Relaxed structures: MnP2GeSe6

In a sheet of MnP2GeSe6, every Se atom was replaced by S or Te. Each began in the structure of MnP2GeSe6, and the atoms and the in-plane lattice relaxed within its symmetry.

A sheet of MnP2GeS6, spin-polarized, relaxed in PBEsol (GPAW):
10
Lattice="-6.1145 0 0 3.0572 -5.2953 0 0 0 16.2271" pbc="T T F"
S -2.18 -3.527 6.485
S -5.021 -1.644 6.485
S -1.97 -0.125 6.485
P 0 0 7.013
Ge 0 -3.53 8.114
Mn -3.057 -1.765 8.114
P 0 0 9.214
S -3.934 -3.527 9.742
S -1.093 -1.644 9.742
S -4.145 -0.125 9.742

A sheet of MnP2GeTe6, spin-polarized, relaxed in PBEsol (GPAW):
10
Lattice="-6.7861 0 0 3.3931 -5.877 0 0 0 16.701" pbc="T T F"
Te -2.351 -3.608 6.692
Te -5.343 -2.037 6.692
Te -2.486 -0.232 6.692
P 0 0 7.268
Ge 0 -3.918 8.351
Mn -3.393 -1.959 8.351
P 0 0 9.433
Te -4.435 -3.608 10.009
Te -1.444 -2.037 10.009
Te -4.3 -0.232 10.009

A sheet of MnP2GeS6, held on the lattice of MnP2GeSe6, spin-polarized, relaxed in PBEsol (GPAW):
10
Lattice="-6.4124 0 0 3.2062 -5.5533 0 0 0 16.4771" pbc="T T F"
S -2.312 -3.759 6.666
S -5.306 -1.671 6.666
S -2.001 -0.123 6.666
P 0 0 7.148
Ge 0 -3.702 8.239
Mn -3.206 -1.851 8.239
P 0 0 9.329
S -4.1 -3.759 9.811
S -1.107 -1.671 9.811
S -4.412 -0.123 9.811
